Relaxed structures: Nb6CoCu

A uniaxial stress strained Nb6CoCu along [001]. Positive strain is tensile. The atoms and the rest of the lattice relaxed, so that the only stress is the imposed one.

Nb6CoCu (Pm-3), relaxed in r2SCAN (VASP):
{"group": "Pm-3", "cell": {"a": 5.076}, "sites": [["Co", "1a", 0, 0, 0], ["Cu", "1b", 0.5, 0.5, 0.5], ["Nb", "6f", 0, 0.5, 0.2468]]}

Nb6CoCu (Pm-3), relaxed in LDA (Quantum ESPRESSO) (doubtful):
{"group": "Pm-3", "cell": {"a": 4.997}, "sites": [["Co", "1a", 0, 0, 0], ["Cu", "1b", 0.5, 0.5, 0.5], ["Nb", "6f", 0, 0.5, 0.2463]]}

Nb6CoCu (Pm-3), -1.6% uniaxial strain along [001], relaxed in r2SCAN (VASP):
{"group": "Pmmm", "cell": {"a": 4.995, "b": 5.094, "c": 5.094}, "sites": [["Co", "1a", 0, 0, 0], ["Cu", "1h", 0.5, 0.5, 0.5], ["Nb", "2j", 0.2469, 0, 0.5], ["Nb", "2o", 0.5, 0.247, 0], ["Nb", "2r", 0, 0.5, 0.2465]]}

Nb6CoCu (Pm-3), -1.6% uniaxial strain along [001], relaxed in PBEsol (VASP):
{"group": "Pmmm", "cell": {"a": 4.956, "b": 5.054, "c": 5.054}, "sites": [["Co", "1a", 0, 0, 0], ["Cu", "1h", 0.5, 0.5, 0.5], ["Nb", "2k", 0.2467, 0.5, 0], ["Nb", "2n", 0, 0.2462, 0.5], ["Nb", "2s", 0.5, 0, 0.2466]]}

Nb6CoCu (Pm-3), -0.8% uniaxial strain along [001], relaxed in r2SCAN (VASP):
{"group": "Pmmm", "cell": {"a": 5.035, "b": 5.085, "c": 5.085}, "sites": [["Co", "1a", 0, 0, 0], ["Cu", "1h", 0.5, 0.5, 0.5], ["Nb", "2j", 0.2468, 0, 0.5], ["Nb", "2o", 0.5, 0.2469, 0], ["Nb", "2r", 0, 0.5, 0.2467]]}

Nb6CoCu (Pm-3), -0.8% uniaxial strain along [001], relaxed in PBEsol (VASP):
{"group": "Pmmm", "cell": {"a": 4.996, "b": 5.045, "c": 5.046}, "sites": [["Co", "1a", 0, 0, 0], ["Cu", "1h", 0.5, 0.5, 0.5], ["Nb", "2j", 0.2466, 0, 0.5], ["Nb", "2o", 0.5, 0.2466, 0], ["Nb", "2r", 0, 0.5, 0.2464]]}

Nb6CoCu (Pm-3), +0.8% uniaxial strain along [001], relaxed in r2SCAN (VASP):
{"group": "Pmmm", "cell": {"a": 5.067, "b": 5.067, "c": 5.116}, "sites": [["Co", "1a", 0, 0, 0], ["Cu", "1h", 0.5, 0.5, 0.5], ["Nb", "2j", 0.2467, 0, 0.5], ["Nb", "2o", 0.5, 0.247, 0], ["Nb", "2r", 0, 0.5, 0.2468]]}

Nb6CoCu (Pm-3), +0.8% uniaxial strain along [001], relaxed in PBEsol (VASP):
{"group": "Pmmm", "cell": {"a": 5.028, "b": 5.028, "c": 5.077}, "sites": [["Co", "1a", 0, 0, 0], ["Cu", "1h", 0.5, 0.5, 0.5], ["Nb", "2k", 0.2467, 0.5, 0], ["Nb", "2n", 0, 0.2465, 0.5], ["Nb", "2s", 0.5, 0, 0.2464]]}

Nb6CoCu (Pm-3), +1.6% uniaxial strain along [001], relaxed in r2SCAN (VASP):
{"group": "Pmmm", "cell": {"a": 5.058, "b": 5.058, "c": 5.157}, "sites": [["Co", "1a", 0, 0, 0], ["Cu", "1h", 0.5, 0.5, 0.5], ["Nb", "2j", 0.2466, 0, 0.5], ["Nb", "2o", 0.5, 0.2471, 0], ["Nb", "2r", 0, 0.5, 0.2467]]}

Nb6CoCu (Pm-3), +1.6% uniaxial strain along [001], relaxed in PBEsol (VASP):
{"group": "Pmmm", "cell": {"a": 5.02, "b": 5.02, "c": 5.117}, "sites": [["Co", "1a", 0, 0, 0], ["Cu", "1h", 0.5, 0.5, 0.5], ["Nb", "2k", 0.2468, 0.5, 0], ["Nb", "2n", 0, 0.2464, 0.5], ["Nb", "2s", 0.5, 0, 0.2463]]}

Nb6CoCu (Pm-3), +1.6% uniaxial strain along [001], relaxed in LDA (Quantum ESPRESSO) (doubtful):
{"group": "Pmmm", "cell": {"a": 4.98, "b": 4.98, "c": 5.077}, "sites": [["Co", "1a", 0, 0, 0], ["Cu", "1h", 0.5, 0.5, 0.5], ["Nb", "2k", 0.2466, 0.5, 0], ["Nb", "2n", 0, 0.2462, 0.5], ["Nb", "2s", 0.5, 0, 0.2461]]}

Nb6CoCu (Pm-3), +1.6% uniaxial strain along [001], other dimensions held, relaxed in r2SCAN (VASP):
{"group": "Pmmm", "cell": {"a": 5.076, "b": 5.076, "c": 5.157}, "sites": [["Co", "1a", 0, 0, 0], ["Cu", "1h", 0.5, 0.5, 0.5], ["Nb", "2j", 0.2466, 0, 0.5], ["Nb", "2o", 0.5, 0.2471, 0], ["Nb", "2r", 0, 0.5, 0.2468]]}

Nb6CoCu (Pm-3), +1.6% uniaxial strain along [001], other dimensions held, relaxed in PBEsol (VASP):
{"group": "Pmmm", "cell": {"a": 5.037, "b": 5.037, "c": 5.117}, "sites": [["Co", "1a", 0, 0, 0], ["Cu", "1h", 0.5, 0.5, 0.5], ["Nb", "2j", 0.2464, 0, 0.5], ["Nb", "2o", 0.5, 0.2468, 0], ["Nb", "2r", 0, 0.5, 0.2464]]}
